Monoclinic In2Si2S5O from first principles

This crystal was built from AlSiO3 (P-31m) by replacing 83.3% of the O by S in an ordered pattern, then replacing Al by In.

Method
The geometry is from HSE06 (our DFT code, 420 eV cutoff) under symmetry constraints. Values from r2SCAN (our DFT code), the machine-learned potential SevenNet-l3i5 and r2SCAN+D3(BJ)-ATM (our DFT code) follow a separate relaxation.

Computing times, on virtual CPUs of a shared AMD EPYC server
Method | k-points | One run
HSE06 (our DFT code) | 5×5×4 | 2 min on 2 CPUs
r2SCAN (our DFT code) | 5×5×4 | 75 s on 1 CPU
r2SCAN+D3(BJ)-ATM (our DFT code) | 5×5×4 | 41 s on 1 CPU
mTASK (VASP) | 5×5×4 | not given
DD-r2SCANH (our DFT code) | 3×3×3 | 94 s on 1 CPU
SevenNet-l3i5 | n/a | under 1 s on 1 CPU
One run is the wall time to compute the 10-atom cell from scratch, at fixed geometry with those k-points, plus any analysis of its bands, orbitals and charges, which differs between methods. One run of DD-r2SCANH (our DFT code) leaves out the run for its permittivity.

The formation energy's elemental references include the S8 molecule.

Properties
Property | HSE06 | r2SCAN | SevenNet-l3i5 | r2SCAN+D3(BJ)-ATM
Band gap (eV) | 2.01 | 1.46 | n/a | 1.47
Formation energy (eV/atom) | −0.794 | −0.892 | −0.723 | −0.943
Volume per atom (Å³) | 20.35 | 20.41 | 20.97 | 20.16
Bulk modulus (GPa) | n/a | n/a | 49 | n/a
Harmonic-mean electron mass (m_e) | n/a | 0.521 | n/a | 0.515
Harmonic-mean hole mass (m_e) | n/a | 0.74 | n/a | 0.74
Shear modulus (GPa) | n/a | n/a | 25 | n/a

In HSE06 the gap is indirect.

Stability
At 0 K, PBEsol in our DFT code finds no imaginary vibration at the zone centre.

Structure
The crystal is monoclinic (Cm). Its primitive cell in POSCAR format:
In2Si2S5O
1.0
5.3513 -0.116 -2.9964
-5.3513 -0.116 -2.9964
0 6.3566 0.2852
S O In Si
5 1 2 2
Direct
0.3422 0.0181 0.2598
0.6445 0.9844 0.7574
0.0181 0.3422 0.2598
0.9844 0.6445 0.7574
0.3296 0.3296 0.7566
0.7176 0.7176 0.1805
0.3524 0.6717 0.0203
0.6717 0.3524 0.0203
0.9659 0.9659 0.3059
0.9737 0.9737 0.6821

In has 1 O at 2.30 and 5 S at 2.57 to 2.68 Å.